Computed properties of Au3In5Sn (Imm2)

The starting structure is that of AuIn2 (Fm-3m), with 1/6 of the In replaced by Sn in one ordered arrangement.

Method
r2SCAN: meta-GGA DFT (our DFT code), gave the structure
PBEsol: plane-wave DFT (our DFT code), relaxed for itself
MACE-MPA-0: machine-learned potential, relaxed for itself

Computing times, on virtual CPUs of a shared AMD EPYC server
Method | k-points | One run
r2SCAN (our DFT code) | 7×7×7 | 2.8 min on 1 CPU
r2SCAN (VASP) | 7×7×7 | not given
PBEsol (our DFT code) | 7×7×7 | 1.8 min on 1 CPU
r2SCAN+SOC (our DFT code) | 7×7×7 | 90 s on 4 CPUs
HSE06 (our DFT code) | 7×7×7 | 87 s on 12 CPUs
MACE-MPA-0 | n/a | under 1 s on 1 CPU
One run is the wall time to compute the 9-atom cell from scratch, at fixed geometry with those k-points, plus any analysis of its bands, orbitals and charges, which differs between methods.

The density of states is a broadened average over interpolated bands, and can be 20% or more from the value at the Fermi level itself.

Structure
data_Au3In5Sn
_symmetry_space_group_name_H-M 'Imm2'
_symmetry_Int_Tables_number 44
_cell_length_a 4.651
_cell_length_b 13.969
_cell_length_c 6.639
_cell_angle_alpha 90
_cell_angle_beta 90
_cell_angle_gamma 90
loop_
_atom_site_label
_atom_site_fract_x
_atom_site_fract_y
_atom_site_fract_z
In1 0 0.3341 0.2501
In2 0 0.3309 0.7505
In3 0 0 0.7486
Sn1 0 0 0.2499
Au1 0 0.1663 0.0007
Au2 0.5 0 0.4988

Stability
At 0 K, PBEsol finds no imaginary vibration at the zone centre.

Properties
Property | r2SCAN | PBEsol | MACE-MPA-0
Formation energy (eV/atom) | −0.275 | −0.243 | −0.232
Volume per atom (Å³) | 23.96 | 23.58 | 25.16
Bulk modulus (GPa) | n/a | 71 | 55
Density of states at E_F (states/eV per atom) | 0.32 | 0.33 | n/a
Shear modulus (GPa) | n/a | 21 | 17
Debye temperature from elasticity (K) | n/a | 168 | 153
Highest phonon at Γ (cm⁻¹) | n/a | 143 | 127

It has no band gap in r2SCAN. It has none in HSE06 either.